Relaxed structures: Pt9ZnIn2

In Pt9ZnIn2, one In atom in 4 was replaced by Ga, Ag or Cd. All runs used one cell of 24 atoms, in which the atoms and the lattice relaxed.

Pt9ZnIn2 (P4/mmm), relaxed in HSE06:
{"group": "P4/mmm", "cell": {"a": 3.972, "c": 11.878}, "sites": [["In", "2h", 0.5, 0.5, 0.3291], ["Pt", "1a", 0, 0, 0], ["Pt", "2e", 0, 0.5, 0.5], ["Pt", "2g", 0, 0, 0.3291], ["Pt", "4i", 0, 0.5, 0.1582], ["Zn", "1c", 0.5, 0.5, 0]]}

Pt9ZnIn2 (P4/mmm), relaxed in HSE12s:
{"group": "P4/mmm", "cell": {"a": 3.966, "c": 11.86}, "sites": [["In", "2h", 0.5, 0.5, 0.3292], ["Pt", "1a", 0, 0, 0], ["Pt", "2e", 0, 0.5, 0.5], ["Pt", "2g", 0, 0, 0.3291], ["Pt", "4i", 0, 0.5, 0.1584], ["Zn", "1c", 0.5, 0.5, 0]]}

Ga substituting for In in Pt9ZnIn2 (P4/mmm), 1 in 4, relaxed in r2SCAN:
{"group": "I4mm", "cell": {"a": 5.609, "c": 23.659}, "sites": [["Ga", "2a", 0, 0, 0.1643], ["In", "2a", 0, 0, 0.3357], ["In", "2a", 0, 0, 0.6644], ["In", "2a", 0, 0, 0.834], ["Pt", "4b", 0, 0.5, 0.0011], ["Pt", "4b", 0, 0.5, 0.1647], ["Pt", "4b", 0, 0.5, 0.3341], ["Pt", "8c", 0.2467, 0.2467, 0.0812], ["Pt", "8c", 0.2468, 0.2468, 0.2479], ["Pt", "8c", 0.2498, 0.2498, 0.921], ["Zn", "2a", 0, 0, 0.5017], ["Zn", "2a", 0, 0, 0.9999]]}

Ga substituting for In in Pt9ZnIn2 (P4/mmm), 1 in 4, relaxed in PBEsol:
{"group": "I4mm", "cell": {"a": 5.579, "c": 23.545}, "sites": [["Ga", "2a", 0, 0, 0.1642], ["In", "2a", 0, 0, 0.3357], ["In", "2a", 0, 0, 0.6644], ["In", "2a", 0, 0, 0.8341], ["Pt", "4b", 0, 0.5, 0.001], ["Pt", "4b", 0, 0.5, 0.1648], ["Pt", "4b", 0, 0.5, 0.3341], ["Pt", "8c", 0.2469, 0.2469, 0.0811], ["Pt", "8c", 0.247, 0.247, 0.248], ["Pt", "8c", 0.2499, 0.2499, 0.9209], ["Zn", "2a", 0, 0, 0.5016], ["Zn", "2a", 0, 0, 0]]}

Ga substituting for In in Pt9ZnIn2 (P4/mmm), 1 in 4, relaxed in HSE06:
{"group": "I4mm", "cell": {"a": 5.595, "c": 23.64}, "sites": [["Ga", "2a", 0, 0, 0.1647], ["In", "2a", 0, 0, 0.3356], ["In", "2a", 0, 0, 0.6645], ["In", "2a", 0, 0, 0.8339], ["Pt", "4b", 0, 0.5, 0.0012], ["Pt", "4b", 0, 0.5, 0.1645], ["Pt", "4b", 0, 0.5, 0.3342], ["Pt", "8c", 0.2468, 0.2468, 0.0813], ["Pt", "8c", 0.247, 0.247, 0.2478], ["Pt", "8c", 0.2498, 0.2498, 0.9209], ["Zn", "2a", 0, 0, 0.5016], ["Zn", "2a", 0, 0, 0.9999]]}

Ga substituting for In in Pt9ZnIn2 (P4/mmm), 1 in 4, relaxed in HSE12s:
{"group": "I4mm", "cell": {"a": 5.586, "c": 23.598}, "sites": [["Ga", "2a", 0, 0, 0.1648], ["In", "2a", 0, 0, 0.3355], ["In", "2a", 0, 0, 0.6645], ["In", "2a", 0, 0, 0.8339], ["Pt", "4b", 0, 0.5, 0.0012], ["Pt", "4b", 0, 0.5, 0.1645], ["Pt", "4b", 0, 0.5, 0.3342], ["Pt", "8c", 0.2468, 0.2468, 0.0813], ["Pt", "8c", 0.247, 0.247, 0.2478], ["Pt", "8c", 0.2498, 0.2498, 0.9208], ["Zn", "2a", 0, 0, 0.5016], ["Zn", "2a", 0, 0, 0.9999]]}

Ag substituting for In in Pt9ZnIn2 (P4/mmm), 1 in 4, relaxed in r2SCAN:
{"group": "I4mm", "cell": {"a": 5.618, "c": 23.776}, "sites": [["Ag", "2a", 0, 0, 0.1644], ["In", "2a", 0, 0, 0.3351], ["In", "2a", 0, 0, 0.6646], ["In", "2a", 0, 0, 0.8348], ["Pt", "4b", 0, 0.5, 0], ["Pt", "4b", 0, 0.5, 0.1647], ["Pt", "4b", 0, 0.5, 0.3354], ["Pt", "8c", 0.2497, 0.2497, 0.5793], ["Pt", "8c", 0.2499, 0.2499, 0.7498], ["Pt", "8c", 0.2499, 0.2499, 0.9209], ["Zn", "2a", 0, 0, 0.0005], ["Zn", "2a", 0, 0, 0.5006]]}

Ag substituting for In in Pt9ZnIn2 (P4/mmm), 1 in 4, relaxed in PBEsol:
{"group": "I4mm", "cell": {"a": 5.584, "c": 23.659}, "sites": [["Ag", "2a", 0, 0, 0.1644], ["In", "2a", 0, 0, 0.3352], ["In", "2a", 0, 0, 0.6645], ["In", "2a", 0, 0, 0.8346], ["Pt", "4b", 0, 0.5, 0.0001], ["Pt", "4b", 0, 0.5, 0.1648], ["Pt", "4b", 0, 0.5, 0.3353], ["Pt", "8c", 0.2497, 0.2497, 0.2496], ["Pt", "8c", 0.2498, 0.2498, 0.9209], ["Pt", "8c", 0.2498, 0.2498, 0.0795], ["Zn", "2a", 0, 0, 0.0005], ["Zn", "2a", 0, 0, 0.5008]]}

Ag substituting for In in Pt9ZnIn2 (P4/mmm), 1 in 4, relaxed in HSE06:
{"group": "I4mm", "cell": {"a": 5.602, "c": 23.777}, "sites": [["Ag", "2a", 0, 0, 0.1645], ["In", "2a", 0, 0, 0.3349], ["In", "2a", 0, 0, 0.6647], ["In", "2a", 0, 0, 0.8347], ["Pt", "4b", 0, 0.5, 0], ["Pt", "4b", 0, 0.5, 0.1645], ["Pt", "4b", 0, 0.5, 0.3356], ["Pt", "8c", 0.2497, 0.2497, 0.5793], ["Pt", "8c", 0.2497, 0.2497, 0.7498], ["Pt", "8c", 0.2499, 0.2499, 0.9209], ["Zn", "2a", 0, 0, 0.0005], ["Zn", "2a", 0, 0, 0.5005]]}

Ag substituting for In in Pt9ZnIn2 (P4/mmm), 1 in 4, relaxed in HSE12s:
{"group": "I4mm", "cell": {"a": 5.594, "c": 23.743}, "sites": [["Ag", "2a", 0, 0, 0.1646], ["In", "2a", 0, 0, 0.3347], ["In", "2a", 0, 0, 0.6648], ["In", "2a", 0, 0, 0.8348], ["Pt", "4b", 0, 0.5, 0], ["Pt", "4b", 0, 0.5, 0.1644], ["Pt", "4b", 0, 0.5, 0.3356], ["Pt", "8c", 0.2494, 0.2494, 0.5793], ["Pt", "8c", 0.2495, 0.2495, 0.7499], ["Pt", "8c", 0.2499, 0.2499, 0.9208], ["Zn", "2a", 0, 0, 0.0005], ["Zn", "2a", 0, 0, 0.5003]]}

Cd substituting for In in Pt9ZnIn2 (P4/mmm), 1 in 4, relaxed in r2SCAN:
{"group": "I4mm", "cell": {"a": 5.629, "c": 23.769}, "sites": [["Cd", "2a", 0, 0, 0.1644], ["In", "2a", 0, 0, 0.3352], ["In", "2a", 0, 0, 0.6644], ["In", "2a", 0, 0, 0.8354], ["Pt", "4b", 0, 0.5, 0.1648], ["Pt", "4b", 0, 0.5, 0.3354], ["Pt", "4b", 0, 0.5, 0.5], ["Pt", "8c", 0.2495, 0.2495, 0.579], ["Pt", "8c", 0.2495, 0.2495, 0.7501], ["Pt", "8c", 0.2499, 0.2499, 0.9209], ["Zn", "2a", 0, 0, 0.0005], ["Zn", "2a", 0, 0, 0.5001]]}

Cd substituting for In in Pt9ZnIn2 (P4/mmm), 1 in 4, relaxed in PBEsol:
{"group": "I4mm", "cell": {"a": 5.598, "c": 23.637}, "sites": [["Cd", "2a", 0, 0, 0.1644], ["In", "2a", 0, 0, 0.3352], ["In", "2a", 0, 0, 0.6644], ["In", "2a", 0, 0, 0.8353], ["Pt", "4b", 0, 0.5, 0], ["Pt", "4b", 0, 0.5, 0.1648], ["Pt", "4b", 0, 0.5, 0.3353], ["Pt", "8c", 0.2497, 0.2497, 0.5791], ["Pt", "8c", 0.2497, 0.2497, 0.7499], ["Pt", "8c", 0.2499, 0.2499, 0.9209], ["Zn", "2a", 0, 0, 0.0005], ["Zn", "2a", 0, 0, 0.5002]]}

Cd substituting for In in Pt9ZnIn2 (P4/mmm), 1 in 4, relaxed in HSE06:
{"group": "I4mm", "cell": {"a": 5.617, "c": 23.738}, "sites": [["Cd", "2a", 0, 0, 0.1646], ["In", "2a", 0, 0, 0.3349], ["In", "2a", 0, 0, 0.6646], ["In", "2a", 0, 0, 0.8353], ["Pt", "4b", 0, 0.5, 0.1645], ["Pt", "4b", 0, 0.5, 0.3356], ["Pt", "4b", 0, 0.5, 0.5], ["Pt", "8c", 0.2494, 0.2494, 0.7501], ["Pt", "8c", 0.2494, 0.2494, 0.579], ["Pt", "8c", 0.25, 0.25, 0.9209], ["Zn", "2a", 0, 0, 0.0005], ["Zn", "2a", 0, 0, 0.5]]}

Cd substituting for In in Pt9ZnIn2 (P4/mmm), 1 in 4, relaxed in HSE12s:
{"group": "I4mm", "cell": {"a": 5.608, "c": 23.701}, "sites": [["Cd", "2a", 0, 0, 0.1646], ["In", "2a", 0, 0, 0.3349], ["In", "2a", 0, 0, 0.6646], ["In", "2a", 0, 0, 0.8353], ["Pt", "4b", 0, 0.5, 0.1645], ["Pt", "4b", 0, 0.5, 0.3356], ["Pt", "4b", 0, 0.5, 0.5], ["Pt", "8c", 0.2494, 0.2494, 0.579], ["Pt", "8c", 0.2494, 0.2494, 0.7501], ["Pt", "8c", 0.25, 0.25, 0.9208], ["Zn", "2a", 0, 0, 0.0005], ["Zn", "2a", 0, 0, 0.5]]}
